Relaxed structures: Sr2LiCuP2

In Sr2LiCuP2, every Cu atom was replaced by Ag or Au. Each began in the structure of Sr2LiCuP2, and the atoms and the lattice relaxed within its symmetry.

Sr2LiCuP2 (Pmm2), relaxed in r2SCAN:
{"group": "Pmm2", "cell": {"a": 4.168, "b": 4.284, "c": 14.495}, "sites": [["Cu", "1b", 0, 0.5, 0.8294], ["Cu", "1d", 0.5, 0.5, 0.5865], ["Li", "1b", 0, 0.5, 0.3372], ["Li", "1d", 0.5, 0.5, 0.0817], ["P", "1b", 0, 0.5, 0.1666], ["P", "1b", 0, 0.5, 0.6674], ["P", "1d", 0.5, 0.5, 0.4232], ["P", "1d", 0.5, 0.5, 0.9105], ["Sr", "1a", 0, 0, 0.5056], ["Sr", "1a", 0, 0, 0.9927], ["Sr", "1c", 0.5, 0, 0.251], ["Sr", "1c", 0.5, 0, 0.7482]]}

Sr2LiCuP2 (Pmm2), relaxed in PBEsol:
{"group": "Pmm2", "cell": {"a": 4.123, "b": 4.236, "c": 14.355}, "sites": [["Cu", "1b", 0, 0.5, 0.8296], ["Cu", "1d", 0.5, 0.5, 0.5867], ["Li", "1b", 0, 0.5, 0.3371], ["Li", "1d", 0.5, 0.5, 0.0813], ["P", "1b", 0, 0.5, 0.1666], ["P", "1b", 0, 0.5, 0.6674], ["P", "1d", 0.5, 0.5, 0.4237], ["P", "1d", 0.5, 0.5, 0.9099], ["Sr", "1a", 0, 0, 0.5055], ["Sr", "1a", 0, 0, 0.9929], ["Sr", "1c", 0.5, 0, 0.251], ["Sr", "1c", 0.5, 0, 0.7482]]}

Sr2LiCuP2 (Pmm2), relaxed in HSE06:
{"group": "Pmm2", "cell": {"a": 4.183, "b": 4.27, "c": 14.529}, "sites": [["Cu", "1b", 0, 0.5, 0.8301], ["Cu", "1d", 0.5, 0.5, 0.5856], ["Li", "1b", 0, 0.5, 0.3364], ["Li", "1d", 0.5, 0.5, 0.0823], ["P", "1b", 0, 0.5, 0.1666], ["P", "1b", 0, 0.5, 0.6671], ["P", "1d", 0.5, 0.5, 0.4214], ["P", "1d", 0.5, 0.5, 0.9121], ["Sr", "1a", 0, 0, 0.5045], ["Sr", "1a", 0, 0, 0.9942], ["Sr", "1c", 0.5, 0, 0.2509], ["Sr", "1c", 0.5, 0, 0.7486]]}

Sr2LiCuP2 (Pmm2), relaxed in HISS+SOC:
{"group": "Pmm2", "cell": {"a": 4.176, "b": 4.259, "c": 14.513}, "sites": [["Cu", "1b", 0, 0.5, 0.83], ["Cu", "1d", 0.5, 0.5, 0.5857], ["Li", "1b", 0, 0.5, 0.3365], ["Li", "1d", 0.5, 0.5, 0.0823], ["P", "1b", 0, 0.5, 0.1666], ["P", "1b", 0, 0.5, 0.6671], ["P", "1d", 0.5, 0.5, 0.4215], ["P", "1d", 0.5, 0.5, 0.912], ["Sr", "1a", 0, 0, 0.5046], ["Sr", "1a", 0, 0, 0.9941], ["Sr", "1c", 0.5, 0, 0.2509], ["Sr", "1c", 0.5, 0, 0.7486]]}

Sr2LiAgP2 (Pmm2), relaxed in PBEsol:
{"group": "Pmm2", "cell": {"a": 4.224, "b": 4.281, "c": 14.812}, "sites": [["Ag", "1c", 0.5, 0, 0.1653], ["Ag", "1d", 0.5, 0.5, 0.4192], ["Li", "1c", 0.5, 0, 0.6685], ["Li", "1d", 0.5, 0.5, 0.9138], ["P", "1c", 0.5, 0, 0.3333], ["P", "1c", 0.5, 0, 0.8334], ["P", "1d", 0.5, 0.5, 0.0777], ["P", "1d", 0.5, 0.5, 0.5888], ["Sr", "1a", 0, 0, 0.5008], ["Sr", "1a", 0, 0, 0.9992], ["Sr", "1b", 0, 0.5, 0.2494], ["Sr", "1b", 0, 0.5, 0.7507]]}

Sr2LiAgP2 (Pmm2), relaxed in HSE06:
{"group": "Pmm2", "cell": {"a": 4.271, "b": 4.329, "c": 14.973}, "sites": [["Ag", "1c", 0.5, 0, 0.1647], ["Ag", "1d", 0.5, 0.5, 0.4198], ["Li", "1c", 0.5, 0, 0.6691], ["Li", "1d", 0.5, 0.5, 0.9133], ["P", "1c", 0.5, 0, 0.3334], ["P", "1c", 0.5, 0, 0.8333], ["P", "1d", 0.5, 0.5, 0.0763], ["P", "1d", 0.5, 0.5, 0.5899], ["Sr", "1a", 0, 0, 0.5018], ["Sr", "1a", 0, 0, 0.9982], ["Sr", "1b", 0, 0.5, 0.2494], ["Sr", "1b", 0, 0.5, 0.7509]]}

Sr2LiAgP2 (Pmm2), relaxed in HISS+SOC:
{"group": "Pmm2", "cell": {"a": 4.262, "b": 4.323, "c": 14.955}, "sites": [["Ag", "1c", 0.5, 0, 0.1648], ["Ag", "1d", 0.5, 0.5, 0.4196], ["Li", "1c", 0.5, 0, 0.669], ["Li", "1d", 0.5, 0.5, 0.9134], ["P", "1c", 0.5, 0, 0.3334], ["P", "1c", 0.5, 0, 0.8333], ["P", "1d", 0.5, 0.5, 0.0766], ["P", "1d", 0.5, 0.5, 0.5897], ["Sr", "1a", 0, 0, 0.5016], ["Sr", "1a", 0, 0, 0.9984], ["Sr", "1b", 0, 0.5, 0.2493], ["Sr", "1b", 0, 0.5, 0.7509]]}

Sr2LiAuP2 (Pmm2), relaxed in PBEsol:
{"group": "Pmm2", "cell": {"a": 4.252, "b": 4.254, "c": 14.71}, "sites": [["Au", "1c", 0.5, 0, 0.1658], ["Au", "1d", 0.5, 0.5, 0.4178], ["Li", "1c", 0.5, 0, 0.6681], ["Li", "1d", 0.5, 0.5, 0.914], ["P", "1c", 0.5, 0, 0.3327], ["P", "1c", 0.5, 0, 0.8338], ["P", "1d", 0.5, 0.5, 0.0792], ["P", "1d", 0.5, 0.5, 0.5874], ["Sr", "1a", 0, 0, 0.0013], ["Sr", "1a", 0, 0, 0.4996], ["Sr", "1b", 0, 0.5, 0.2494], ["Sr", "1b", 0, 0.5, 0.7509]]}

Sr2LiAuP2 (Pmm2), relaxed in HSE06:
{"group": "Pmm2", "cell": {"a": 4.275, "b": 4.317, "c": 14.85}, "sites": [["Au", "1c", 0.5, 0, 0.1657], ["Au", "1d", 0.5, 0.5, 0.4179], ["Li", "1c", 0.5, 0, 0.6678], ["Li", "1d", 0.5, 0.5, 0.9134], ["P", "1c", 0.5, 0, 0.3339], ["P", "1c", 0.5, 0, 0.8339], ["P", "1d", 0.5, 0.5, 0.0782], ["P", "1d", 0.5, 0.5, 0.5892], ["Sr", "1a", 0, 0, 0.0006], ["Sr", "1a", 0, 0, 0.4996], ["Sr", "1b", 0, 0.5, 0.2493], ["Sr", "1b", 0, 0.5, 0.7504]]}

Sr2LiAuP2 (Pmm2), relaxed in HISS+SOC:
{"group": "Pmm2", "cell": {"a": 4.272, "b": 4.297, "c": 14.795}, "sites": [["Au", "1c", 0.5, 0, 0.1664], ["Au", "1d", 0.5, 0.5, 0.4171], ["Li", "1c", 0.5, 0, 0.6673], ["Li", "1d", 0.5, 0.5, 0.9138], ["P", "1c", 0.5, 0, 0.334], ["P", "1c", 0.5, 0, 0.8339], ["P", "1d", 0.5, 0.5, 0.0794], ["P", "1d", 0.5, 0.5, 0.588], ["Sr", "1a", 0, 0, 0.0014], ["Sr", "1a", 0, 0, 0.4991], ["Sr", "1b", 0, 0.5, 0.2493], ["Sr", "1b", 0, 0.5, 0.7502]]}
